Crystal record: Mo2WMn6Si3 (C2/m)

Mo2WMn6Si3 was derived from WMn2Si (P4/mmm) by replacing 66.7% of the W by Mo in an ordered pattern.

Structure relaxed by r2SCAN in a DFT program. Relaxed separately: the hybrid HSE06 and PBEsol.

Computing times, on virtual CPUs of a shared AMD EPYC server
Method | k-points | One run
r2SCAN | 7×7×5 | 90 s on 1 CPU
PBEsol | 7×7×5 | 63 s on 1 CPU
HSE06 | 7×7×5 | 74 s on 8 CPUs
One run is the wall time to compute the 12-atom cell from scratch, at fixed geometry with those k-points, plus any analysis of its bands, orbitals and charges, which differs between methods.

The properties listed below are for a state with no moment on Mn. The formation energy's elemental references include antiferromagnetic fcc Mn. HSE06 tends to make a metal's bands too wide and its moments too large, so a GGA is often nearer to measurement. The density of states is a broadened average over interpolated bands, and can be 20% or more from the value at the Fermi level itself.

The crystal is monoclinic (C2/m). Its primitive cell in POSCAR format:
Mo2WMn6Si3
1.0
4.0192 0.0001 2.9449
0.0001 4.0192 2.9449
-4.0182 -4.0182 2.9435
Si Mn Mo W
3 6 2 1
Direct
0.1667 0.1667 0.6665
0.5 0.5 0.0001
0.8333 0.8333 0.3333
0.9999 0.5005 0.9999
0.3333 0.8333 0.3333
0.6668 0.1662 0.6667
0.5005 0.9999 0.9999
0.8333 0.3333 0.3333
0.1662 0.6668 0.6667
0.0002 0.0002 0.9997
0.6665 0.6665 0.667
0.3333 0.3333 0.3333

At 0 K, PBEsol finds no imaginary vibration at the zone centre.

Property | r2SCAN | HSE06 | PBEsol
Formation energy (eV/atom) | −0.072 | 0.534 | −0.313
Volume per atom (Å³) | 11.89 | 11.74 | 11.77
Bulk modulus (GPa) | 281 | 290 | 282
Density of states within 0.4 eV of E_F (states/eV per atom) | 0.48 | 0.15 | 0.58
Shear modulus (GPa) | 149 | 176 | 133
Debye temperature from elasticity (K) | 585 | 632 | 554

It has no band gap in r2SCAN, and the states at the Fermi level are mainly Mn d. It has none in HSE06 either.